Relaxed structures: AuHg3O2

In AuHg3O2, a fraction x of the O atoms was replaced by S. Every composition used one cell of 12 atoms with 4 of these sites, and the atoms and the lattice relaxed.

AuHg3O2 (Pmma), unstable to distortion according to a learned potential, relaxed in PBE+D3(BJ) (Quantum ESPRESSO):
{"group": "Pmma", "cell": {"a": 6.511, "b": 7.191, "c": 4.862}, "sites": [["Au", "2c", 0, 0, 0.5], ["Hg", "2d", 0, 0.5, 0.5], ["Hg", "4k", 0.25, 0.2393, 0.8842], ["O", "2e", 0.25, 0, 0.2436], ["O", "2f", 0.25, 0.5, 0.2249]]}
